Relaxed structures: InSb

Films of InSb with (10-10) faces were cut to different thicknesses. Each has the bulk's composition, and bare surfaces. The in-plane lattice was held at the bulk's, and all atoms relaxed.

The (10-10) surface of InSb (P63mc), 11.9 Å film, relaxed in PBEsol (VASP):
12
Lattice="7.568 0 0 0 4.5996 0 0 0 22.294" pbc="T T F"
Sb 6.643 2.299 6.175
In 4.078 2.299 7.169
In 7.268 4.599 7.719
Sb 2.609 4.599 7.853
Sb 6.447 4.599 10.434
In 3.606 4.599 10.532
In 7.391 2.299 11.762
Sb 2.663 2.299 11.86
Sb 6.393 2.299 14.441
In 3.484 2.299 14.575
In 0.294 4.599 15.125
Sb 2.859 4.599 16.119
